Computed properties of MgAl4ZrN6 (Cm)

The starting structure is that of YAl2N3 (Cmc2_1), with Y replaced by equal parts of Mg and Zr in one ordered arrangement.

VASP relaxed the cell in PBEsol, with PBE PAW potentials (N, Mg, Al, Zr_sv), a 520 eV cutoff, Gaussian smearing of 0.02 eV. That geometry also served for the hybrid PBE0@PBE (GPAW). A copy was also relaxed with the machine-learned potential PET-OMAD-S.

Computing times, on virtual CPUs of a shared server
Method | k-points | One run
PBEsol (VASP) | 5×5×5 | not given
TPSS (VASP) | 5×5×5 | not given
PBE0@PBE (GPAW) | 3×3×3 | 2.9 min on 2 CPUs
PET-OMAD-S | n/a | under 1 s on 1 CPU
One run is the wall time to compute the 12-atom cell from scratch, at fixed geometry with those k-points, plus any analysis of its bands, orbitals and charges, which differs between methods.

The PBE0@PBE k-mesh misses a band edge, which was reached by a step of 0.22 eV along the PBEsol bands.

Property | Method and value
Band gap (eV) | PBEsol gives 3.30, PBE0@PBE gives 5.50
Formation energy (eV/atom) | PBEsol gives −1.430, PET-OMAD-S gives −1.408
Volume per atom (Å³) | PBEsol gives 11.49, PET-OMAD-S gives 11.50
Bulk modulus (GPa) | PET-OMAD-S gives 170
Harmonic-mean electron mass (m_e) | PBEsol gives 0.962

In PBEsol the gap is indirect; the valence edge is mainly N p; the conduction edge is mainly Zr d.

At 0 K, PET-OMAD-S finds no imaginary vibration in a supercell of 24 atoms.

data_MgAl4ZrN6
_symmetry_space_group_name_H-M 'Cm'
_symmetry_Int_Tables_number 8
_cell_length_a 5.632
_cell_length_b 9.784
_cell_length_c 5.003
_cell_angle_alpha 90
_cell_angle_beta 90.07
_cell_angle_gamma 90
loop_
_atom_site_label
_atom_site_fract_x
_atom_site_fract_y
_atom_site_fract_z
N1 0.1527 0.1811 0.8667
N2 0.3456 0.3205 0.3674
N3 0.6946 0 0.8954
N4 0.3109 0 0.4035
Mg1 0.3178 0 0.9744
Al1 0.1656 0.1687 0.495
Al2 0.3392 0.3266 0.9832
Zr1 0.6707 0 0.4783